Relaxed structures: ScMnFe2C

One point defect at a time was put into ScMnFe2C: Sc-on-Fe antisite; H interstitial. The perfect cell has 40 atoms. Its lattice was held, and the atoms relaxed.

A neutral Sc-on-Fe antisite in ScMnFe2C (P4/mmm), 40-atom cell, spin-polarized, relaxed in PBEsol:
{"group": "Immm", "cell": {"a": 7.612, "b": 7.612, "c": 15.182}, "sites": [["C", "4e", 0.2318, 0, 0], ["C", "4f", 0.2497, 0, 0.5], ["C", "8m", 0.2492, 0.5, 0.2497], ["Fe", "2a", 0, 0, 0], ["Fe", "2c", 0, 0, 0.5], ["Fe", "2d", 0, 0.5, 0], ["Fe", "4i", 0, 0, 0.2492], ["Fe", "4j", 0, 0.5, 0.2538], ["Fe", "8k", 0.25, 0.25, 0.25], ["Fe", "8n", 0.2422, 0.2492, 0], ["Mn", "8m", 0.2396, 0, 0.1251], ["Mn", "8m", 0.2474, 0.5, 0.1246], ["Sc", "2b", 0, 0.5, 0.5], ["Sc", "8l", 0, 0.2373, 0.3688], ["Sc", "8l", 0, 0.2553, 0.1275]]}

A neutral H interstitial in ScMnFe2C (P4/mmm), 40-atom cell, spin-polarized, relaxed in PBEsol:
{"group": "Immm", "cell": {"a": 7.612, "b": 7.612, "c": 15.182}, "sites": [["C", "8l", 0, 0.2497, 0.375], ["C", "8l", 0, 0.2508, 0.1254], ["Fe", "4i", 0, 0, 0.122], ["Fe", "4i", 0, 0, 0.3748], ["Fe", "4j", 0, 0.5, 0.1245], ["Fe", "4j", 0, 0.5, 0.3734], ["Fe", "16o", 0.2498, 0.2497, 0.3748], ["H", "2a", 0, 0, 0], ["Mn", "4g", 0, 0.2459, 0], ["Mn", "4h", 0, 0.2456, 0.5], ["Mn", "8l", 0, 0.249, 0.2499], ["Sc", "4e", 0.2359, 0.5, 0.5], ["Sc", "4f", 0.2482, 0.5, 0], ["Sc", "8m", 0.2496, 0.5, 0.2501]]}
